Relaxed structures: TiPtSi2

In TiPtSi2, every Ti atom was replaced by Hf or Ta. Each began in the structure of TiPtSi2, and the atoms and the lattice relaxed within its symmetry.

TaPtSi2 (Pmn21), relaxed in PBEsol (VASP):
{"group": "Pmn2_1", "cell": {"a": 3.498, "b": 5.618, "c": 6.336}, "sites": [["Pt", "2a", 0, 0.2681, 0.6853], ["Si", "2a", 0, 0.418, 0.0697], ["Si", "2a", 0, 0.8977, 0.4261], ["Ta", "2a", 0, 0.7765, 0.8189]]}

HfPtSi2 (Pmn21), held on the lattice of TiPtSi2, relaxed in PBEsol (VASP):
{"group": "Pmn2_1", "cell": {"a": 3.544, "b": 5.459, "c": 6.227}, "sites": [["Hf", "2a", 0, 0.7872, 0.8296], ["Pt", "2a", 0, 0.2757, 0.6795], ["Si", "2a", 0, 0.4026, 0.0722], ["Si", "2a", 0, 0.8688, 0.4188]]}
